Relaxed structures: Ca5Au2

Films of Ca5Au2 with (001) faces were cut to different thicknesses. Each has the bulk's composition, and bare surfaces. The in-plane lattice was held at the bulk's, and all atoms relaxed.

Ca5Au2 (C2/c), relaxed in r2SCAN+D3(BJ)-ATM:
{"group": "C2/c", "cell": {"a": 16.665, "b": 6.857, "c": 7.685, "beta": 97.66}, "sites": [["Au", "8f", 0.1103, 0.2085, 0.581], ["Ca", "4e", 0, 0.0764, 0.25], ["Ca", "8f", 0.0909, 0.3918, 0.9219], ["Ca", "8f", 0.2183, 0.0794, 0.3163]]}

The (001) surface of Ca5Au2 (C2/c), 3.8 Å film, relaxed in r2SCAN:
7
Lattice="9.0944 -0.0053 0 -2.618 6.39 0 0 0 15.6136" pbc="T T F"
Ca -0.885 4.628 6.079
Ca 5.467 1.859 7.552
Au 5.726 4.805 7.675
Ca 0.34 1.251 7.807
Au 3.103 -0.001 7.938
Ca 2.736 4.471 8.062
Ca -1.157 4.516 9.534

The (001) surface of Ca5Au2 (C2/c), 3.8 Å film, relaxed in PBEsol:
7
Lattice="8.941 0.0005 0 -2.5698 6.2724 0 0 0 15.6136" pbc="T T F"
Ca -0.817 4.574 6.098
Ca 5.4 1.803 7.46
Au 5.617 4.732 7.616
Ca 0.329 1.242 7.807
Au 3.054 0.019 7.998
Ca 2.694 4.357 8.154
Ca -1.191 4.42 9.516

The (001) surface of Ca5Au2 (C2/c), 3.8 Å film, relaxed in r2SCAN+D3(BJ)-ATM:
7
Lattice="9.0095 -0.0142 0 -2.5998 6.3457 0 0 0 15.6136" pbc="T T F"
Ca -0.801 4.626 6.084
Ca 5.398 1.825 7.412
Au 5.661 4.766 7.595
Ca 0.332 1.25 7.807
Au 3.078 0.002 8.019
Ca 2.728 4.436 8.202
Ca -1.229 4.45 9.53

The (001) surface of Ca5Au2 (C2/c), 7.6 Å film, relaxed in r2SCAN:
14
Lattice="9.0944 -0.0053 0 -2.618 6.39 0 0 0 19.4222" pbc="T T F"
Ca 0.122 4.576 6.604
Au 6.04 4.565 6.854
Ca 3.927 2.292 7.189
Ca 0.482 0.804 7.961
Ca 3.679 5.895 8.287
Au 0.633 6.32 8.902
Ca 6.912 3.524 9.349
Ca 1.51 3.658 10.074
Au 7.79 0.862 10.521
Ca 4.743 1.287 11.135
Ca -1.154 6.384 11.461
Ca 4.496 4.89 12.234
Au 2.383 2.617 12.568
Ca -0.793 2.612 12.818

The (001) surface of Ca5Au2 (C2/c), 7.6 Å film, relaxed in PBEsol:
14
Lattice="8.941 0.0005 0 -2.5698 6.2724 0 0 0 19.4222" pbc="T T F"
Ca 0.119 4.485 6.616
Au 5.939 4.479 6.849
Ca 3.862 2.249 7.21
Ca 0.461 0.8 7.949
Ca 3.608 5.779 8.301
Au 0.601 6.191 8.925
Ca 6.796 3.51 9.352
Ca 1.489 3.547 10.07
Au 7.684 0.866 10.497
Ca 4.677 1.278 11.122
Ca -1.117 6.257 11.473
Ca 4.423 4.808 12.212
Au 2.346 2.578 12.573
Ca -0.774 2.571 12.806

The (001) surface of Ca5Au2 (C2/c), 7.6 Å film, relaxed in r2SCAN+D3(BJ)-ATM:
14
Lattice="9.0095 -0.0142 0 -2.5998 6.3457 0 0 0 19.4222" pbc="T T F"
Ca 0.123 4.534 6.594
Au 5.976 4.522 6.844
Ca 3.89 2.264 7.18
Ca 0.47 0.808 7.948
Ca 3.633 5.844 8.29
Au 0.608 6.261 8.91
Ca 6.84 3.516 9.35
Ca 1.497 3.605 10.073
Au 7.729 0.86 10.513
Ca 4.704 1.277 11.132
Ca -1.142 6.328 11.474
Ca 4.447 4.857 12.243
Au 2.361 2.599 12.579
Ca -0.796 2.601 12.828

The (001) surface of Ca5Au2 (C2/c), 11.4 Å film, relaxed in r2SCAN:
21
Lattice="9.0944 -0.0053 0 -2.618 6.39 0 0 0 23.2309" pbc="T T F"
Ca 0.167 4.574 6.566
Au 6.029 4.565 6.783
Ca 3.957 2.243 7.26
Ca 0.503 0.799 7.906
Ca 3.677 5.832 8.322
Au 0.584 6.209 8.945
Ca 6.972 3.647 9.277
Ca 1.454 3.577 10.257
Au 7.865 1.025 10.375
Ca 4.736 1.331 11.076
Ca 1.397 0.057 11.615
Ca 4.601 5.007 12.155
Au 2.585 2.593 12.856
Ca 7.981 2.519 12.974
Ca 1.383 5.088 13.954
Au 6.755 5.006 14.286
Ca 4.815 2.567 14.909
Ca 1.513 1.213 15.325
Ca 4.516 6.203 15.971
Au 4.028 0.014 16.447
Ca -0.896 4.138 16.664

The (001) surface of Ca5Au2 (C2/c), 11.4 Å film, relaxed in PBEsol:
21
Lattice="8.941 0.0005 0 -2.5698 6.2724 0 0 0 23.2309" pbc="T T F"
Ca 0.149 4.495 6.587
Au 5.921 4.473 6.797
Ca 3.891 2.192 7.292
Ca 0.464 0.807 7.891
Ca 3.598 5.704 8.349
Au 0.539 6.081 8.978
Ca 6.847 3.629 9.298
Ca 1.422 3.47 10.263
Au 7.743 1.011 10.368
Ca 4.67 1.315 11.074
Ca 1.382 0.036 11.615
Ca 4.514 4.913 12.157
Au 2.537 2.541 12.863
Ca 7.886 2.455 12.968
Ca 1.339 5.035 13.932
Au 6.683 4.935 14.253
Ca 4.767 2.521 14.882
Ca 1.496 1.23 15.34
Ca 4.453 6.085 15.939
Au 3.976 0.014 16.434
Ca -0.868 4.078 16.643

The (001) surface of Ca5Au2 (C2/c), 11.4 Å film, relaxed in r2SCAN+D3(BJ)-ATM:
21
Lattice="9.0095 -0.0142 0 -2.5998 6.3457 0 0 0 23.2309" pbc="T T F"
Ca 0.163 4.537 6.559
Au 5.964 4.521 6.781
Ca 3.923 2.212 7.258
Ca 0.484 0.81 7.888
Ca 3.626 5.772 8.335
Au 0.55 6.148 8.961
Ca 6.903 3.641 9.286
Ca 1.435 3.526 10.257
Au 7.798 1.018 10.369
Ca 4.695 1.327 11.072
Ca 1.389 0.044 11.615
Ca 4.542 4.97 12.159
Au 2.548 2.573 12.862
Ca 7.922 2.478 12.974
Ca 1.345 5.07 13.945
Au 6.713 4.967 14.27
Ca 4.785 2.541 14.896
Ca 1.496 1.224 15.343
Ca 4.472 6.142 15.973
Au 3.997 0.01 16.45
Ca -0.89 4.105 16.672
